Relaxed structures: MoReTe4

In MoReTe4, every Te atom was replaced by S or Se. Each began in the structure of MoReTe4, and the atoms and the lattice relaxed within its symmetry.

MoReTe4 (P-6m2), spin-polarized, unstable to distortion according to a learned potential, relaxed in PBE+D3(BJ) (GPAW):
{"group": "P-6m2", "cell": {"a": 3.524, "c": 13.378}, "sites": [["Mo", "1b", 0, 0, 0.5], ["Re", "1c", "1/3", "2/3", 0], ["Te", "2g", 0, 0, 0.1307], ["Te", "2h", "1/3", "2/3", 0.3654]]}
